Relaxed structures: Ir3Cu

One point defect at a time was put into Ir3Cu: Cu vacancy; Ir vacancy (next to 4 Cu and 8 Ir); C interstitial. The perfect cell has 36 atoms. Its lattice was held, and the atoms relaxed.

Ir3Cu (C2/m), relaxed in r2SCAN:
{"group": "C2/m", "cell": {"a": 8.833, "b": 2.711, "c": 4.637, "beta": 99.97}, "sites": [["Cu", "2d", 0, 0.5, 0.5], ["Ir", "2a", 0, 0, 0], ["Ir", "4i", 0.2475, 0.5, 0.2523]]}

Ir3Cu (C2/m), relaxed in PBEsol:
{"group": "C2/m", "cell": {"a": 8.799, "b": 2.699, "c": 4.62, "beta": 99.95}, "sites": [["Cu", "2d", 0, 0.5, 0.5], ["Ir", "2a", 0, 0, 0], ["Ir", "4i", 0.2478, 0.5, 0.2523]]}

A neutral Cu vacancy in Ir3Cu (C2/m), 36-atom cell, relaxed in r2SCAN:
{"group": "C2/m", "cell": {"a": 13.871, "b": 8.132, "c": 9.238, "beta": 109.18}, "sites": [["Cu", "4h", 0, 0.3293, 0.5], ["Cu", "4i", 0.1667, 0.5, 0.1675], ["Cu", "8j", 0.1671, 0.1669, 0.1673], ["Ir", "2a", 0, 0, 0], ["Ir", "4g", 0, 0.3327, 0], ["Ir", "4i", 0.0011, 0.5, 0.2488], ["Ir", "4i", 0.1617, 0, 0.4184], ["Ir", "4i", 0.1671, 0.5, 0.6664], ["Ir", "4i", 0.1678, 0, 0.915], ["Ir", "8j", 0.0018, 0.1653, 0.2513], ["Ir", "8j", 0.1647, 0.3324, 0.4182], ["Ir", "8j", 0.1651, 0.1643, 0.6653], ["Ir", "8j", 0.1685, 0.3335, 0.9159]]}

A neutral Cu vacancy in Ir3Cu (C2/m), 36-atom cell, relaxed in PBEsol:
{"group": "C2/m", "cell": {"a": 13.816, "b": 8.097, "c": 9.204, "beta": 109.17}, "sites": [["Cu", "4h", 0, 0.3295, 0.5], ["Cu", "4i", 0.1667, 0.5, 0.1674], ["Cu", "8j", 0.167, 0.1669, 0.1673], ["Ir", "2a", 0, 0, 0], ["Ir", "4g", 0, 0.3327, 0], ["Ir", "4i", 0.001, 0.5, 0.2491], ["Ir", "4i", 0.162, 0, 0.4183], ["Ir", "4i", 0.1671, 0.5, 0.6665], ["Ir", "4i", 0.1677, 0, 0.9153], ["Ir", "8j", 0.0017, 0.1653, 0.2516], ["Ir", "8j", 0.1649, 0.3325, 0.4179], ["Ir", "8j", 0.165, 0.1644, 0.6653], ["Ir", "8j", 0.1683, 0.3335, 0.9161]]}

A neutral Ir vacancy (next to 4 Cu and 8 Ir) in Ir3Cu (C2/m), 36-atom cell, relaxed in r2SCAN:
{"group": "C2/m", "cell": {"a": 13.871, "b": 8.132, "c": 9.238, "beta": 109.18}, "sites": [["Cu", "2c", 0, 0, 0.5], ["Cu", "4h", 0, 0.3322, 0.5], ["Cu", "4i", 0.166, 0.5, 0.1656], ["Cu", "8j", 0.1646, 0.164, 0.1619], ["Ir", "4g", 0, 0.3318, 0], ["Ir", "4i", 0.0021, 0.5, 0.249], ["Ir", "4i", 0.1636, 0, 0.4126], ["Ir", "4i", 0.1671, 0.5, 0.6675], ["Ir", "4i", 0.1707, 0, 0.9138], ["Ir", "8j", 0.0016, 0.1614, 0.2435], ["Ir", "8j", 0.1654, 0.3341, 0.4165], ["Ir", "8j", 0.1655, 0.1671, 0.6651], ["Ir", "8j", 0.1669, 0.3296, 0.9142]]}

A neutral Ir vacancy (next to 4 Cu and 8 Ir) in Ir3Cu (C2/m), 36-atom cell, relaxed in PBEsol:
{"group": "C2/m", "cell": {"a": 13.816, "b": 8.097, "c": 9.204, "beta": 109.17}, "sites": [["Cu", "2c", 0, 0, 0.5], ["Cu", "4h", 0, 0.3318, 0.5], ["Cu", "4i", 0.1662, 0.5, 0.1655], ["Cu", "8j", 0.1646, 0.1641, 0.1622], ["Ir", "4g", 0, 0.3315, 0], ["Ir", "4i", 0.0019, 0.5, 0.2491], ["Ir", "4i", 0.1639, 0, 0.4128], ["Ir", "4i", 0.1671, 0.5, 0.6674], ["Ir", "4i", 0.1703, 0, 0.9143], ["Ir", "8j", 0.0014, 0.1617, 0.2439], ["Ir", "8j", 0.1655, 0.3338, 0.4162], ["Ir", "8j", 0.1655, 0.167, 0.6653], ["Ir", "8j", 0.1669, 0.33, 0.9145]]}

A neutral C interstitial in Ir3Cu (C2/m), 36-atom cell, relaxed in r2SCAN:
37
Lattice="5.2168 -4.0658 -4.5702 -5.2168 -4.0658 4.5702 -8.0328 0 -4.5629" pbc="T T T"
Ir -5.612 -5.432 -5.712
Ir -1.202 -4.066 -5.725
Ir -5.612 -2.699 -5.712
C 1.996 -4.066 -5.126
Ir -3.629 -4.066 -4.573
Ir -8.027 -5.424 -4.542
Ir -8.027 -2.708 -4.542
Ir -6.045 -6.767 -3.422
Ir -1.65 -5.421 -3.439
Ir -6.051 -4.066 -3.421
Ir -1.65 -2.711 -3.439
Ir -6.045 -1.365 -3.422
Ir 2.852 -4.066 -3.329
Cu -8.421 -6.768 -2.275
Cu -4.024 -5.395 -2.298
Cu -8.417 -4.066 -2.272
Cu 0.381 -4.066 -2.257
Cu -4.024 -2.737 -2.298
Cu -8.421 -1.364 -2.275
Ir -1.945 -6.708 -1.188
Ir -6.406 -5.423 -1.159
Ir -6.406 -2.709 -1.159
Ir -1.945 -1.424 -1.188
Ir -10.81 -4.066 -1.139
Ir -1.983 -4.066 -1.145
Ir -8.838 -5.427 -0.01
Ir -13.2 -4.066 0.031
Ir -4.403 -4.066 0.004
Ir -8.838 -2.705 -0.01
Ir -4.48 -6.707 0.051
Ir -4.48 -1.425 0.051
Ir -6.844 -4.066 1.101
Ir -2.413 -5.39 1.172
Ir -2.413 -2.742 1.172
Cu -9.261 -4.066 2.18
Cu -4.817 -5.398 2.307
Cu -4.817 -2.733 2.307

A neutral C interstitial in Ir3Cu (C2/m), 36-atom cell, relaxed in PBEsol:
37
Lattice="5.1958 -4.0485 -4.5528 -5.1958 -4.0485 4.5528 -8.002 0 -4.5474" pbc="T T T"
Ir -5.593 -5.408 -5.692
Ir -1.199 -4.048 -5.706
Ir -5.593 -2.689 -5.692
C 1.981 -4.048 -5.115
Ir -3.616 -4.048 -4.558
Ir -7.996 -5.399 -4.526
Ir -7.996 -2.697 -4.526
Ir -6.018 -6.739 -3.409
Ir -1.643 -5.395 -3.426
Ir -6.023 -4.048 -3.409
Ir -1.643 -2.702 -3.426
Ir -6.018 -1.358 -3.409
Ir 2.84 -4.048 -3.32
Cu -8.389 -6.739 -2.268
Cu -4.008 -5.375 -2.288
Cu -8.387 -4.048 -2.265
Cu -4.008 -2.722 -2.288
Cu -8.389 -1.358 -2.268
Cu 0.379 -4.048 -2.249
Ir -1.936 -6.681 -1.184
Ir -6.384 -5.399 -1.156
Ir -6.384 -2.698 -1.156
Ir -1.936 -1.416 -1.184
Ir -10.771 -4.048 -1.137
Ir -1.976 -4.048 -1.142
Ir -8.803 -5.404 -0.011
Ir -13.15 -4.048 0.028
Ir -4.385 -4.048 0
Ir -8.803 -2.693 -0.011
Ir -4.462 -6.677 0.053
Ir -4.462 -1.419 0.053
Ir -6.815 -4.048 1.099
Ir -2.401 -5.369 1.167
Ir -2.401 -2.728 1.167
Cu -9.223 -4.048 2.175
Cu -4.797 -5.376 2.298
Cu -4.797 -2.721 2.298
